Relaxed structures: RuCu2Al3

In RuCu2Al3, one Al atom in 12 (next to 6 Al, 4 Cu and 4 Ru) was replaced by Fe, Ga or Pb. All runs used one cell of 24 atoms, in which the atoms and the lattice relaxed.

RuCu2Al3 (Pmma), relaxed in PBEsol:
{"group": "Pmma", "cell": {"a": 5.75, "b": 3.02, "c": 8.946}, "sites": [["Al", "2a", 0, 0, 0], ["Al", "4i", 0.0032, 0, 0.6692], ["Cu", "2f", 0.25, 0.5, 0.4943], ["Cu", "2f", 0.25, 0.5, 0.8374], ["Ru", "2f", 0.25, 0.5, 0.1683]]}

Fe substituting for Al (next to 6 Al, 4 Cu and 4 Ru) in RuCu2Al3 (Pmma), 1 in 12, spin-polarized, relaxed in PBEsol:
{"group": "C2/m", "cell": {"a": 11.491, "b": 6.016, "c": 10.616, "beta": 122.6}, "sites": [["Al", "2b", 0, 0.5, 0], ["Al", "4i", 0.0823, 0.5, 0.6705], ["Al", "4i", 0.0828, 0, 0.6668], ["Al", "4i", 0.1632, 0, 0.3293], ["Al", "4i", 0.1644, 0.5, 0.3306], ["Al", "4i", 0.2487, 0, 0.9996], ["Cu", "8j", 0.0433, 0.2443, 0.8392], ["Cu", "8j", 0.1283, 0.2528, 0.5043], ["Fe", "2a", 0, 0, 0], ["Ru", "8j", 0.2101, 0.2493, 0.1686]]}

Ga substituting for Al (next to 6 Al, 4 Cu and 4 Ru) in RuCu2Al3 (Pmma), 1 in 12, relaxed in PBEsol:
{"group": "C2/m", "cell": {"a": 11.501, "b": 6.041, "c": 10.642, "beta": 122.7}, "sites": [["Al", "2b", 0, 0.5, 0], ["Al", "4i", 0.0831, 0.5, 0.6697], ["Al", "4i", 0.0833, 0, 0.669], ["Al", "4i", 0.1641, 0.5, 0.3309], ["Al", "4i", 0.1645, 0, 0.3326], ["Al", "4i", 0.2488, 0.5, 0.9997], ["Cu", "8j", 0.0434, 0.2491, 0.8364], ["Cu", "8j", 0.1273, 0.2512, 0.5055], ["Ga", "2a", 0, 0, 0], ["Ru", "8j", 0.2088, 0.2497, 0.1681]]}

Pb substituting for Al (next to 6 Al, 4 Cu and 4 Ru) in RuCu2Al3 (Pmma), 1 in 12, relaxed in PBEsol:
{"group": "C2/m", "cell": {"a": 11.723, "b": 6.105, "c": 10.693, "beta": 122.72}, "sites": [["Al", "2b", 0, 0.5, 0], ["Al", "4i", 0.0801, 0, 0.6675], ["Al", "4i", 0.0823, 0.5, 0.6604], ["Al", "4i", 0.1682, 0.5, 0.3346], ["Al", "4i", 0.1691, 0, 0.3377], ["Al", "4i", 0.247, 0.5, 0.0011], ["Cu", "8j", 0.0403, 0.2712, 0.8233], ["Cu", "8j", 0.1265, 0.2456, 0.5027], ["Pb", "2a", 0, 0, 0], ["Ru", "8j", 0.2163, 0.2535, 0.1752]]}
